Crystal record: SbNbAs2Cl2 (P3m1)

This crystal was modelled from SbNbP2Cl2 (P3m1; itself made from WS2 by substitution) by replacing P by As.

Structure relaxed by PBE+D3(BJ) in the program VASP.

Computing times, on virtual CPUs of a shared server
Method | k-points | One run
PBE+D3(BJ) (VASP) | 12×12×3 | 3.1 min on 1 CPU
r2SCAN (VASP) | 12×12×3 | 8.1 min on 2 CPUs
One run is the wall time to compute the 6-atom cell from scratch, at fixed geometry with those k-points, plus any analysis of its bands, orbitals and charges, which differs between methods.

A machine-learned potential finds that this structure, once disturbed, distorts and gains at least 90 meV per atom. The density of states is a broadened average over interpolated bands, and can be 20% or more from the value at the Fermi level itself.

The crystal is trigonal (P3m1). Its primitive cell in POSCAR format:
SbNbAs2Cl2
1.0
3.4959 0 0
-1.7479 3.0275 0
0 0 12.7661
As Cl Nb Sb
2 2 1 1
Direct
0.3333 0.6667 0.8836
0.6667 0.3333 0.3922
0.3333 0.6667 0.6302
0.6667 0.3333 0.0819
0.6667 0.3333 0.761
0.3333 0.6667 0.2509

Property | PBE+D3(BJ)
Formation energy (eV/atom) | −0.302
Volume per atom (Å³) | 22.52
Density of states at E_F (states/eV per atom) | 0.70

It has no band gap in PBE+D3(BJ), and the states at the Fermi level are mainly Nb d and As p.